Relaxed structures: Ir

Hydrostatic pressure was applied to Ir. The atoms and the lattice relaxed at each pressure.

Ir (P63/mmc), at 5 GPa, relaxed in r2SCAN (VASP):
{"group": "P6_3/mmc", "cell": {"a": 2.724, "c": 4.412}, "sites": [["Ir", "2c", "1/3", "2/3", 0.25]]}

Ir (P63/mmc), at 5 GPa, relaxed in PBEsol (ABINIT):
{"group": "P6_3/mmc", "cell": {"a": 2.711, "c": 4.392}, "sites": [["Ir", "2c", "1/3", "2/3", 0.25]]}

Ir (P63/mmc), at 5 GPa, relaxed in LDA (VASP):
{"group": "P6_3/mmc", "cell": {"a": 2.704, "c": 4.382}, "sites": [["Ir", "2c", "1/3", "2/3", 0.25]]}

Ir (P63/mmc), at 10 GPa, relaxed in r2SCAN (VASP):
{"group": "P6_3/mmc", "cell": {"a": 2.712, "c": 4.395}, "sites": [["Ir", "2c", "1/3", "2/3", 0.25]]}

Ir (P63/mmc), at 10 GPa, relaxed in PBEsol (ABINIT):
{"group": "P6_3/mmc", "cell": {"a": 2.699, "c": 4.376}, "sites": [["Ir", "2c", "1/3", "2/3", 0.25]]}

Ir (P63/mmc), at 10 GPa, relaxed in LDA (VASP):
{"group": "P6_3/mmc", "cell": {"a": 2.694, "c": 4.366}, "sites": [["Ir", "2c", "1/3", "2/3", 0.25]]}

Ir (P63/mmc), at 15 GPa, relaxed in r2SCAN (VASP):
{"group": "P6_3/mmc", "cell": {"a": 2.702, "c": 4.379}, "sites": [["Ir", "2c", "1/3", "2/3", 0.25]]}

Ir (P63/mmc), at 15 GPa, relaxed in PBEsol (ABINIT):
{"group": "P6_3/mmc", "cell": {"a": 2.689, "c": 4.36}, "sites": [["Ir", "2c", "1/3", "2/3", 0.25]]}

Ir (P63/mmc), at 15 GPa, relaxed in LDA (VASP):
{"group": "P6_3/mmc", "cell": {"a": 2.684, "c": 4.351}, "sites": [["Ir", "2c", "1/3", "2/3", 0.25]]}

Ir (P63/mmc), at 20 GPa, relaxed in r2SCAN (VASP):
{"group": "P6_3/mmc", "cell": {"a": 2.692, "c": 4.364}, "sites": [["Ir", "2c", "1/3", "2/3", 0.25]]}

Ir (P63/mmc), at 20 GPa, relaxed in PBEsol (ABINIT):
{"group": "P6_3/mmc", "cell": {"a": 2.68, "c": 4.345}, "sites": [["Ir", "2c", "1/3", "2/3", 0.25]]}

Ir (P63/mmc), at 20 GPa, relaxed in LDA (VASP):
{"group": "P6_3/mmc", "cell": {"a": 2.674, "c": 4.337}, "sites": [["Ir", "2c", "1/3", "2/3", 0.25]]}
